Monoclinic PbSi6C3Ge4 from first principles

PbSi6C3Ge4 was derived from SnSi6C3Ge4 (Cm; itself made from SiGe by substitution) by replacing Sn by Pb.

We optimised the atoms and lattice with plane-wave PBEsol in VASP, keeping the symmetry. For comparison we relaxed it with the machine-learned potential SevenNet-0.

Computing times, on virtual CPUs of a shared Intel Xeon server
Method | k-points | One run
PBEsol (VASP) | 10×10×2 | not given
MS1 (VASP) | 10×10×2 | not given
r2SCAN (GPAW) | 10×10×2 | 5 min on 8 CPUs
SevenNet-0 | n/a | under 1 s on 1 CPU
One run is the wall time to compute the 14-atom cell from scratch, at fixed geometry with those k-points, plus any analysis of its bands, orbitals and charges, which differs between methods.

A machine-learned potential finds that this structure, once disturbed, distorts and gains at least 17 meV per atom. The formation energy's elemental references include diamond-cubic C. The density of states is a broadened average over interpolated bands, and can be 20% or more from the value at the Fermi level itself.

The crystal is monoclinic (Cm). Its primitive cell in POSCAR format:
PbSi6C3Ge4
1.0
-5.4856 1.5888 0.0052
-5.4856 -1.5888 0.0052
-1.254 0 13.1765
C Si Ge Pb
3 6 4 1
Direct
0.4665 0.4665 0.0681
0.2022 0.2022 0.9751
0.9383 0.9383 0.8774
0.0241 0.0241 0.9965
0.5124 0.5124 0.2029
0.762 0.762 0.9033
0.2929 0.2929 0.0894
0.7594 0.7594 0.3828
0.4677 0.4677 0.7948
0.9735 0.9735 0.3416
0.6871 0.6871 0.7406
0.7212 0.7212 0.2121
0.3446 0.3446 0.6437
0.0982 0.0982 0.5216

At 0 K, SevenNet-0 finds it unstable, with imaginary vibration in a supercell of 56 atoms (down to 217i cm⁻¹). In PBEsol it is unstable against its elements.

Method | Formation energy (eV/atom) | Volume per atom (Å³) | Bulk modulus (GPa) | Density of states within 0.4 eV of E_F (states/eV per atom)
PBEsol | 0.168 | 16.40 | n/a | 0.19
SevenNet-0 | 0.156 | 16.72 | 65 | n/a

It has no band gap in PBEsol. The tight-binding model GFN1-xTB has no result, as it failed a test of convergence.